Computed properties of In5GaAlSb7 (R3m)

This crystal was modelled from In5GaAlAs7 (R3m; itself made from InAs by substitution) by replacing As by Sb.

The geometry is from r2SCAN (VASP, 520 eV cutoff) under symmetry constraints. Values from PBEsol (VASP) and the machine-learned potential PET-MAD-S 1.6 follow a separate relaxation.

Computing times, on virtual CPUs of a shared Intel Xeon server
Method | k-points | One run
r2SCAN (VASP) | 9×9×9 | 22 min on 16 CPUs
PBEsol (VASP) | 9×9×9 | 5.8 min on 16 CPUs
MS-B86bl (VASP) | 9×9×9 | 7 min on 12 CPUs
HSE06 (VASP) | 5×5×5 | 2.8 h on 16 CPUs
PET-MAD-S 1.6 | n/a | under 1 s on 1 CPU
One run is the wall time to compute the 14-atom cell from scratch, at fixed geometry with those k-points, plus any analysis of its bands, orbitals and charges, which differs between methods.

A machine-learned potential finds that this structure, once disturbed, distorts and gains at least 22 meV per atom. The density of states is a broadened average over interpolated bands, and can be 20% or more from the value at the Fermi level itself.

The crystal is trigonal (R3m). Its primitive cell in extended XYZ format, in Å:
14
Lattice="4.2519 0 0 -2.126 -3.6823 0 0 2.4549 -24.054" pbc="T T T"
Al 2.126 1.227 -22.234
Ga 0 0 -15.565
Sb 2.126 -1.227 -23.723
Sb 2.126 -1.227 -3.311
Sb 0 -2.455 -6.872
Sb 0 0 -10.448
Sb 2.126 -1.227 -14.04
Sb 2.126 1.227 -17.082
Sb 0 0 -20.739
In 0 -2.455 -1.547
In 0 0 -5.093
In 2.126 -1.227 -8.657
In 2.126 1.227 -12.201
In 2.126 -1.227 -18.894

At 0 K, PET-MAD-S 1.6 finds no imaginary vibration in a supercell of 56 atoms.

Property | Method and value
Formation energy (eV/atom) | r2SCAN gives −0.018, PBEsol gives 0.011, PET-MAD-S 1.6 gives −0.015
Volume per atom (Å³) | r2SCAN gives 26.90, PBEsol gives 26.23, PET-MAD-S 1.6 gives 26.74
Bulk modulus (GPa) | PET-MAD-S 1.6 gives 53
Density of states within 0.4 eV of E_F (states/eV per atom) | r2SCAN gives 0.53, PBEsol gives 0.54

It has no band gap in r2SCAN.